Tetragonal TaTiAl2 from first principles

TaTiAl2 was modelled from TaNiAl2 (I4/mmm; itself made from TaAl3 by substitution) by replacing Ni by Ti.

The geometry is from PBE (VASP, 500 eV cutoff) under symmetry constraints. Values from the machine-learned potential PET-OMat-S follow a separate relaxation.

Computing times, on virtual CPUs of a shared server
Method | k-points | One run
PBE (VASP) | 10×10×10 | 63 s on 1 CPU
PET-OMat-S | n/a | under 1 s on 1 CPU
One run is the wall time to compute the 4-atom cell from scratch, at fixed geometry with those k-points, plus any analysis of its bands, orbitals and charges, which differs between methods.

The density of states is a broadened average over interpolated bands, and can be 20% or more from the value at the Fermi level itself. The Fermi velocity is from interpolated bands, which at times puts it 10 to 20% too low.

The crystal is tetragonal (I4/mmm). Its primitive cell in extended XYZ format, in Å:
4
Lattice="0 -3.9996 0 -3.9996 0 0 1.9998 -1.9998 -4.1042" pbc="T T T"
Al -2 -4 -2.052
Al 0 -2 -2.052
Ti -2 -2 0
Ta 0 0 0

Property | Method and value
Formation energy (eV/atom) | PBE gives −0.334, PET-OMat-S gives −0.327
Volume per atom (Å³) | PBE gives 16.41, PET-OMat-S gives 16.41
Bulk modulus (GPa) | PET-OMat-S gives 137
Density of states at E_F (states/eV per atom) | PBE gives 0.64
Mean Fermi velocity (10⁵ m/s) | PBE gives 3.9

It has no band gap in PBE, and the states at the Fermi level are mainly Ti d and Ta d. The force field EAM has no result, as it relaxes the parent to another structure.

At 0 K, PET-OMat-S finds no imaginary vibration in a supercell of 32 atoms.